Tetragonal CuNi4Zn5 from first principles

CuNi4Zn5 was derived from IrNi4Zn5 (P4/mmm) by replacing Ir by Cu.

We optimised the atoms and lattice with plane-wave r2SCAN in our DFT code, keeping the symmetry. For comparison we relaxed it with PBEsol (our DFT code).

Computing times, on virtual CPUs of a shared AMD EPYC server
Method | k-points | One run
r2SCAN (our DFT code) | 10×10×2 | 38 s on 1 CPU
PBEsol (our DFT code) | 10×10×2 | 31 s on 1 CPU
LAK (VASP) | 10×10×2 | not given
HSE06 (our DFT code) | 10×10×2 | 52 s on 4 CPUs
HISS (our DFT code) | 10×10×2 | 54 s on 4 CPUs
PBEsol+DMFT (w2dynamics) | 14×14×2 | not given
One run is the wall time to compute the 10-atom cell from scratch, at fixed geometry with those k-points, plus any analysis of its bands, orbitals and charges, which differs between methods. DMFT's k-points and times are for primitive cells, which can have fewer atoms, and one run covers its bands and all the iterations of its loop.

The cell's proportions changed by 28% as it relaxed. The properties listed below are for a state with no moment on Ni. The resistivity is only the part that phonons cause in a perfect, ordered crystal, by the Boltzmann equation with harmonic phonons and no thermal expansion. In tests, half of 74 compounds measured 1.1 to 2 times r2SCAN's value, or 1.2 to 2.1 times PBEsol's, in part from their defects. A quarter measured more, carbides often several times as much, and a few about a third less than was computed. The mean over directions is the inverse of the mean conductivity, and is near a polycrystal's value.

The crystal is tetragonal, P4/mmm (No. 123), with a = 2.688 Å, c = 16.259 Å. Its sites are Ni 2g (0, 0, 0.2047), 2g (0, 0, 0.4016); Zn 1d (1/2, 1/2, 1/2), 2h (1/2, 1/2, 0.1064), 2h (1/2, 1/2, 0.3035); Cu 1a (0, 0, 0).

Formation energy (eV/atom): r2SCAN gives −0.219, PBEsol gives −0.236
Volume per atom (Å³): r2SCAN gives 11.74, PBEsol gives 11.64
Resistivity from phonons at 300 K (mean over directions), in μΩ cm: r2SCAN gives 4.79, PBEsol gives 4.65
Bulk modulus (GPa): PBEsol gives 164

It has no band gap in r2SCAN. It has none in HSE06 or HISS either. Dynamical mean-field theory (PBEsol+DMFT in w2dynamics; U = 8.5 eV and J = 0.93 eV on Ni d) describes the paramagnet at 600 K. Such results depend on U and J. The paramagnet is a Fermi liquid. It has a mass enhancement of 1.2 and no large unscreened d moment.

At 0 K, r2SCAN finds no imaginary vibration in a supercell of 500 atoms.